Computed properties of Ti2TaNbCo2Al10 (I4/mmm)

Ti2TaNbCo2Al10 was built from TiTaRuAl5 (P4/mmm; itself made from TiTaAl6 by substitution) by replacing 50% of the Ta by Nb in an ordered pattern, then replacing Ru by Co.

Method
The DFT code relaxed the cell in r2SCAN, with the DFT code's soft PAW datasets, plane waves to 500 eV, Gaussian smearing of 0.1 eV. A copy was also relaxed with the hybrid HISS and PBEsol.

Computing times, on virtual CPUs of a shared AMD EPYC server
Method | k-points | One run
r2SCAN | 6×6×6 | 63 s on 1 CPU
PBEsol | 6×6×6 | 33 s on 1 CPU
r2SCAN (second run) | 6×6×6 | 46 s on 1 CPU
HISS | 6×6×6 | 52 s on 8 CPUs
One run is the wall time to compute the 16-atom cell from scratch, at fixed geometry with those k-points, plus any analysis of its bands, orbitals and charges, which differs between methods.

The properties listed below are for a state with no moment on Co. HISS tends to make a metal's bands too wide and its moments too large, so a GGA is often nearer to measurement. HISS is a doubly range-separated hybrid on PBE, with exact exchange only at middle range. The density of states is a broadened average over interpolated bands, and can be 20% or more from the value at the Fermi level itself.

Structure
The crystal is tetragonal (I4/mmm). Its primitive cell in POSCAR format:
Ti2TaNbCo2Al10
1.0
-3.7716 3.7716 0
-3.7716 -3.7716 0
3.7716 0 8.3954
Al Ti Co Nb Ta
10 2 2 1 1
Direct
0 0.5 0
0.5 0 0
0.3812 0.8805 0.2617
0.8805 0.3812 0.2617
0.1195 0.1195 0.7383
0.6188 0.6188 0.7383
0.8805 0.8805 0.2617
0.3812 0.3812 0.2617
0.6188 0.1195 0.7383
0.1195 0.6188 0.7383
0.25 0.75 0.5
0.75 0.25 0.5
0.2496 0.2496 0.4992
0.7504 0.7504 0.5008
0 0 0
0.5 0.5 0

Properties
Method | Formation energy (eV/atom) | Volume per atom (Å³) | Bulk modulus (GPa) | Density of states within 0.4 eV of E_F (states/eV per atom)
r2SCAN | −0.261 | 14.93 | 139 | 0.68
HISS | n/a | 14.76 | n/a | 0.38
PBEsol | −0.260 | 14.82 | 136 | 0.78

It has no band gap in r2SCAN. It has none in HISS either.

Stability
At 0 K, PBEsol finds no imaginary vibration at the zone centre.